Relaxed structures: SrSc2Te4

In SrSc2Te4, one Sr atom in 4 was replaced by Y, Ag or Ba. All runs used one cell of 28 atoms, in which the atoms and the lattice relaxed.

SrSc2Te4 (P21/m), relaxed in r2SCAN:
{"group": "P2_1/m", "cell": {"a": 4.275, "b": 14.671, "c": 7.29, "beta": 107.05}, "sites": [["Sc", "4f", 0.3663, 0.5672, 0.7325], ["Sr", "2e", 0.1133, 0.75, 0.2266], ["Te", "2a", 0, 0, 0], ["Te", "2e", 0.4369, 0.75, 0.8741], ["Te", "4f", 0.2696, 0.1109, 0.5392]]}

SrSc2Te4 (P21/m), relaxed in PBEsol:
{"group": "P2_1/m", "cell": {"a": 4.216, "b": 14.478, "c": 7.153, "beta": 107.14}, "sites": [["Sc", "4f", 0.3663, 0.0664, 0.7326], ["Sr", "2e", 0.1128, 0.25, 0.2254], ["Te", "2a", 0, 0, 0], ["Te", "2e", 0.4349, 0.25, 0.8692], ["Te", "4f", 0.2698, 0.6124, 0.5398]]}

Y substituting for Sr in SrSc2Te4 (P21/m), 1 in 4, relaxed in r2SCAN:
28
Lattice="-2.122 6.9172 0 8.4894 0.0004 0 -4.2447 -0.0002 -14.5974" pbc="T T T"
Te -2.113 6.912 -14.55
Te 2.113 6.916 -14.539
Sc -4.248 5.097 -13.633
Sc 0.002 5.069 -13.6
Te 2.19 3.131 -12.91
Te -2.189 3.159 -12.887
Sr 0.005 1.583 -10.948
Y 4.243 1.659 -10.948
Te -4.381 6.219 -10.948
Te 0.136 6.193 -10.948
Te 2.19 3.131 -8.986
Te -2.189 3.159 -9.01
Sc 0.002 5.069 -8.296
Sc 4.241 5.097 -8.263
Te 2.113 6.916 -7.357
Te -2.113 6.912 -7.346
Sc -2.131 1.809 -6.351
Sc 2.131 1.806 -6.335
Te 0.001 3.721 -5.725
Te 4.245 3.728 -5.683
Te 6.368 0.86 -3.659
Sr -2.121 5.305 -3.656
Te 2.123 0.86 -3.64
Sr 2.123 5.305 -3.643
Te 0 3.728 -1.615
Te 4.245 3.721 -1.574
Sc 6.376 1.807 -0.963
Sc 2.113 1.809 -0.948

Y substituting for Sr in SrSc2Te4 (P21/m), 1 in 4, relaxed in PBEsol:
28
Lattice="-2.0939 6.7888 0 8.3753 -0.0001 0 -4.1877 0.0001 -14.3929" pbc="T T T"
Te 4.178 0.03 -14.263
Te -2.085 6.782 -14.347
Sc -4.187 4.994 -13.447
Sc -0.003 4.959 -13.416
Te -2.152 3.095 -12.681
Te 2.151 3.067 -12.71
Sr 0.005 1.519 -10.795
Y 4.183 1.609 -10.795
Te 0.14 6.034 -10.795
Te -4.329 6.056 -10.795
Te -2.152 3.095 -8.909
Te 2.151 3.067 -8.879
Sc -0.003 4.959 -8.173
Sc 4.188 4.994 -8.142
Te 4.178 0.03 -7.326
Te -2.085 6.782 -7.242
Sc -2.103 1.78 -6.278
Sc 2.102 1.774 -6.259
Te 0.005 3.66 -5.617
Te 4.184 3.665 -5.582
Te 2.096 0.882 -3.586
Te 6.283 0.882 -3.611
Sr -2.093 5.223 -3.616
Sr 2.095 5.223 -3.58
Te -0.004 3.665 -1.615
Te 4.193 3.66 -1.58
Sc 2.085 1.78 -0.918
Sc 6.29 1.774 -0.938

Ag substituting for Sr in SrSc2Te4 (P21/m), 1 in 4, relaxed in r2SCAN:
28
Lattice="-2.1061 6.9788 -0.0096 8.4423 0.0058 -0.0031 -4.2157 0.0191 -14.7553" pbc="T T T"
Sc 0.012 5.051 -13.872
Sc -4.236 5.074 -13.831
Te -2.132 3.223 -13.148
Te 2.131 3.22 -13.134
Te -0.137 6.132 -11.149
Te -4.115 6.187 -11.147
Sr -0.003 1.792 -11.02
Ag 4.187 0.242 -9.999
Te -2.166 3.304 -9.034
Te 2.144 3.337 -9.046
Sc -0.027 5.175 -8.393
Sc 4.228 5.225 -8.411
Te -0.005 0.16 -7.46
Te 4.2 0.073 -7.218
Sc -2.102 2.033 -6.416
Sc 2.077 2.049 -6.425
Te 4.218 3.928 -5.753
Te -0.021 3.929 -5.728
Te 2.094 0.987 -3.75
Te 6.316 0.989 -3.74
Sr -2.124 5.501 -3.602
Sr 2.102 5.494 -3.611
Te 4.209 3.742 -1.71
Te -0.01 3.753 -1.684
Sc 2.097 1.865 -0.997
Sc 6.323 1.87 -0.991
Te -2.118 6.915 -0.173
Te 2.103 6.934 -0.145

Ag substituting for Sr in SrSc2Te4 (P21/m), 1 in 4, relaxed in PBEsol:
28
Lattice="-2.0824 6.817 0.0064 8.3652 0.011 -0.0022 -4.1786 -0.0181 -14.5014" pbc="T T T"
Sc -4.194 4.91 -13.583
Sc 0.016 4.866 -13.613
Te -2.126 3.079 -12.865
Te 2.131 3.078 -12.854
Te -0.151 5.932 -10.972
Te -4.079 6.015 -10.967
Sr 0.003 1.702 -10.776
Ag 4.129 0.092 -9.782
Te -2.166 3.236 -8.919
Te 2.159 3.248 -8.922
Sc -0.016 5.06 -8.269
Sc 4.187 5.149 -8.265
Te 0.003 0.166 -7.337
Te 4.16 0.064 -7.042
Sc -2.078 2.004 -6.329
Sc 2.059 2.02 -6.326
Te -0.019 3.861 -5.61
Te 4.184 3.859 -5.628
Te 2.073 0.999 -3.683
Te 6.259 1.007 -3.68
Sr -2.103 5.384 -3.526
Sr 2.087 5.38 -3.531
Te 4.173 3.643 -1.697
Te -0.009 3.655 -1.672
Sc 2.08 1.808 -0.953
Sc 6.265 1.815 -0.951
Te -2.098 6.731 -0.159
Te 2.092 6.744 -0.142

Ba substituting for Sr in SrSc2Te4 (P21/m), 1 in 4, relaxed in r2SCAN:
28
Lattice="-2.1478 6.9891 0 8.5923 0.0004 0 -4.2962 -0.0002 -14.7017" pbc="T T T"
Te -4.29 0.022 -14.675
Sc -4.292 5.113 -13.729
Sc -0.003 5.141 -13.741
Te -2.116 3.232 -13.122
Te 2.116 3.252 -13.099
Ba 4.301 1.545 -11.026
Sr -0.004 1.601 -11.026
Te -4.209 6.012 -11.026
Te -0.089 6.037 -11.026
Te 2.116 3.252 -8.953
Te -2.116 3.232 -8.931
Sc -0.003 5.141 -8.312
Sc 4.3 5.114 -8.324
Te 4.302 0.022 -7.377
Te -0.006 0.004 -7.328
Sc 2.143 1.88 -6.36
Sc -2.143 1.877 -6.343
Te 0.006 3.773 -5.7
Te 4.291 3.765 -5.714
Te 2.149 0.872 -3.683
Te 6.445 0.872 -3.668
Sr -2.148 5.407 -3.692
Sr 2.148 5.407 -3.658
Te 4.302 3.773 -1.65
Te -0.005 3.765 -1.636
Sc 2.153 1.877 -1.008
Sc 6.439 1.88 -0.991
Te 4.29 0.004 -0.023

Ba substituting for Sr in SrSc2Te4 (P21/m), 1 in 4, relaxed in PBEsol:
28
Lattice="-2.1178 6.8549 0 8.4721 0.0002 0 -4.2361 -0.0001 -14.5008" pbc="T T T"
Te -4.229 0.025 -14.467
Sc -4.233 5.017 -13.552
Sc -0.003 5.047 -13.563
Te -2.089 3.165 -12.921
Te 2.089 3.189 -12.892
Ba 4.241 1.497 -10.876
Sr -0.005 1.568 -10.876
Te -4.139 5.865 -10.876
Te -0.099 5.887 -10.876
Te 2.089 3.189 -8.859
Te -2.089 3.165 -8.83
Sc -0.003 5.047 -8.188
Sc 4.239 5.017 -8.2
Te 4.243 0.025 -7.284
Te -0.007 0.006 -7.23
Sc -2.115 1.838 -6.266
Sc 2.114 1.842 -6.29
Te 0.007 3.702 -5.604
Te 4.23 3.696 -5.614
Te 2.12 0.886 -3.636
Te 6.356 0.886 -3.614
Sr -2.117 5.309 -3.641
Sr 2.119 5.309 -3.61
Te -0.006 3.695 -1.636
Te 4.243 3.702 -1.646
Sc 2.121 1.838 -0.985
Sc 6.35 1.842 -0.961
Te 4.229 0.006 -0.02
